Relaxed structures: GeSn3O4

In GeSn3O4, every Ge atom was replaced by Mg or Zn. Each began in the structure of GeSn3O4, and the atoms and the lattice relaxed within its symmetry.

GeSn3O4 (P4mm), unstable to distortion according to a learned potential, relaxed in r2SCAN+rVV10:
{"group": "P4mm", "cell": {"a": 3.736, "c": 9.33}, "sites": [["Ge", "1b", 0.5, 0.5, 0.3869], ["O", "2c", 0, 0.5, 0.0041], ["O", "2c", 0, 0.5, 0.4898], ["Sn", "1a", 0, 0, 0.1301], ["Sn", "1a", 0, 0, 0.6152], ["Sn", "1b", 0.5, 0.5, 0.8798]]}

MgSn3O4 (P4mm), unstable to distortion according to a learned potential, relaxed in r2SCAN+rVV10:
{"group": "P4mm", "cell": {"a": 3.817, "c": 9.536}, "sites": [["Mg", "1b", 0.5, 0.5, 0.4444], ["O", "2c", 0, 0.5, 0.4959], ["O", "2c", 0, 0.5, 0.9913], ["Sn", "1a", 0, 0, 0.1067], ["Sn", "1a", 0, 0, 0.6083], ["Sn", "1b", 0.5, 0.5, 0.8661]]}

ZnSn3O4 (P4mm), unstable to distortion according to a learned potential, relaxed in r2SCAN+rVV10:
{"group": "P4mm", "cell": {"a": 3.815, "c": 9.362}, "sites": [["O", "2c", 0, 0.5, 0.4895], ["O", "2c", 0, 0.5, 0.9974], ["Sn", "1a", 0, 0, 0.1167], ["Sn", "1a", 0, 0, 0.6059], ["Sn", "1b", 0.5, 0.5, 0.8715], ["Zn", "1b", 0.5, 0.5, 0.4321]]}
